Trigonal CdZn5Se4TeS from first principles

CdZn5Se4TeS was derived from MgZn5Se4Te2 (P31m; itself made from ZnSe by substitution) by replacing Mg by Cd, then replacing 50% of the Te by S in an ordered pattern.

How was it computed?
The geometry is from PBEsol (VASP, 450 eV cutoff) under symmetry constraints. Single-point runs followed with the hybrid HSE06 (VASP). Values from the machine-learned potential SevenNet-l3i5 follow a separate relaxation.

Computing times, on virtual CPUs of a shared Intel Xeon server
Method | k-points | One run
PBEsol (VASP) | 5×5×4 | not given
r2SCAN (GPAW) | 5×5×4 | 10 min on 8 CPUs
MGGAC (VASP) | 5×5×4 | not given
HSE06 (VASP) | 3×3×2 | not given
SOGGA11-X (VASP) | 3×3×2 | not given
SevenNet-l3i5 | n/a | 1 s on 1 CPU
One run is the wall time to compute the 12-atom cell from scratch, at fixed geometry with those k-points, plus any analysis of its bands, orbitals and charges, which differs between methods.

Spin-orbit coupling is left out of the properties listed below, though the crystal holds Te. The formation energy's elemental references include the S8 molecule.

Where are the atoms?
data_CdZn5Se4TeS
_symmetry_space_group_name_H-M 'P3'
_symmetry_Int_Tables_number 143
_cell_length_a 7.011
_cell_length_b 7.011
_cell_length_c 6.644
_cell_angle_alpha 90
_cell_angle_beta 90
_cell_angle_gamma 120
loop_
_atom_site_label
_atom_site_fract_x
_atom_site_fract_y
_atom_site_fract_z
Cd1 0 0 0.5027
Zn1 0.0281 0.3503 0.0009
Zn2 0.3333 0.6667 0.5198
Zn3 0.6667 0.3333 0.4765
Se1 0.0093 0.3568 0.369
Se2 0 0 0.8992
S1 0.3333 0.6667 0.8725
Te1 0.6667 0.3333 0.8697

What does the calculation predict?
Property | Method and value
Band gap (eV) | PBEsol gives 1.23, HSE06 gives 2.43
Formation energy (eV/atom) | PBEsol gives −0.614, SevenNet-l3i5 gives −0.658
Volume per atom (Å³) | PBEsol gives 23.57, SevenNet-l3i5 gives 24.96
Bulk modulus (GPa) | PBEsol gives 62, SevenNet-l3i5 gives 54

In PBEsol the gap is direct; the conduction edge is mainly Zn s and Se s. SOGGA11-X typically makes a semiconductor's gap 1.6 eV too wide. The hybrid SOGGA11-X in the program VASP disagrees on the band gap, giving 4.15 eV.

What is known of its stability?
At 0 K, PBEsol finds no imaginary vibration at the zone centre.